Crystal record: Na2PNbS6 (R3)

This crystal was built from Li2TaNbS6 (R3; itself made from LiTaO3 by substitution) by replacing Ta by P, then replacing Li by Na.

PBE: plane-wave DFT (GPAW), gave the structure
HSE06@PBE: hybrid DFT (GPAW), at the PBE geometry

Computing times, on virtual CPUs of a shared server
Method | k-points | One run
PBE (GPAW) | 5×5×5 | 3 min on 2 CPUs
HSE06@PBE (GPAW) | 3×3×3 | 3.9 min on 2 CPUs
One run is the wall time to compute the 10-atom cell from scratch, at fixed geometry with those k-points, plus any analysis of its bands, orbitals and charges, which differs between methods.

A machine-learned potential finds that this structure, once disturbed, distorts and gains at least 90 meV per atom. The formation energy's elemental references include orthorhombic P and the S8 molecule. In PBE, the valence edge lies off the points of symmetry and was only roughly located, which at times puts the hole mass 10% or more off.

Property | PBE | HSE06@PBE
Band gap (eV) | 0.53 | 1.37
Formation energy (eV/atom) | −0.627 | n/a
Volume per atom (Å³) | 25.97 | n/a
Harmonic-mean electron mass (m_e) | 0.853 | n/a
Harmonic-mean hole mass (m_e) | 1.66 | n/a

In PBE the gap is indirect; the valence edge is mainly S p; the conduction edge is mainly P p and S p. The machine-learned potential SevenNet-0 has no result, as it relaxes the crystal to another structure.

The crystal is trigonal (R3). Its primitive cell in fractional coordinates:
a, b, c = 7.83, 7.83, 7.83 Å; α, β, γ = 50.05°, 50.05°, 50.05°
Na 0.2718 0.2718 0.2718
Na 0.7949 0.7949 0.7949
S 0.8332 0.5932 0.225
S 0.3293 0.7378 0.1215
S 0.7378 0.1215 0.3293
S 0.1215 0.3293 0.7378
S 0.225 0.8332 0.5932
S 0.5932 0.225 0.8332
Nb 0.5053 0.5053 0.5053
P 0.0644 0.0644 0.0644

Na has 6 S at 2.76 to 3.29 Å; Nb has 3 S at 2.23 Å; P has 3 S at 1.99 Å.